Relaxed structures: LaNi2Si2

In LaNi2Si2, every La atom was replaced by Ca or Y. Each began in the structure of LaNi2Si2, and the atoms and the lattice relaxed within its symmetry.

LaNi2Si2 (I4/mmm), relaxed in rSCAN (VASP):
{"group": "I4/mmm", "cell": {"a": 4.101, "c": 9.635}, "sites": [["La", "2a", 0, 0, 0], ["Ni", "4d", 0, 0.5, 0.25], ["Si", "4e", 0, 0, 0.3656]]}

YNi2Si2 (I4/mmm), relaxed in rSCAN (VASP):
{"group": "I4/mmm", "cell": {"a": 3.946, "c": 9.472}, "sites": [["Ni", "4d", 0, 0.5, 0.25], ["Si", "4e", 0, 0, 0.3721], ["Y", "2a", 0, 0, 0]]}

CaNi2Si2 (I4/mmm), held on the lattice of LaNi2Si2, relaxed in PBEsol (VASP):
{"group": "I4/mmm", "cell": {"a": 4.075, "c": 9.556}, "sites": [["Ca", "2a", 0, 0, 0], ["Ni", "4d", 0, 0.5, 0.25], ["Si", "4e", 0, 0, 0.3658]]}

CaNi2Si2 (I4/mmm), held on the lattice of LaNi2Si2, relaxed in LDA (GPAW):
{"group": "I4/mmm", "cell": {"a": 4.044, "c": 9.505}, "sites": [["Ca", "2a", 0, 0, 0], ["Ni", "4d", 0, 0.5, 0.25], ["Si", "4e", 0, 0, 0.3651]]}
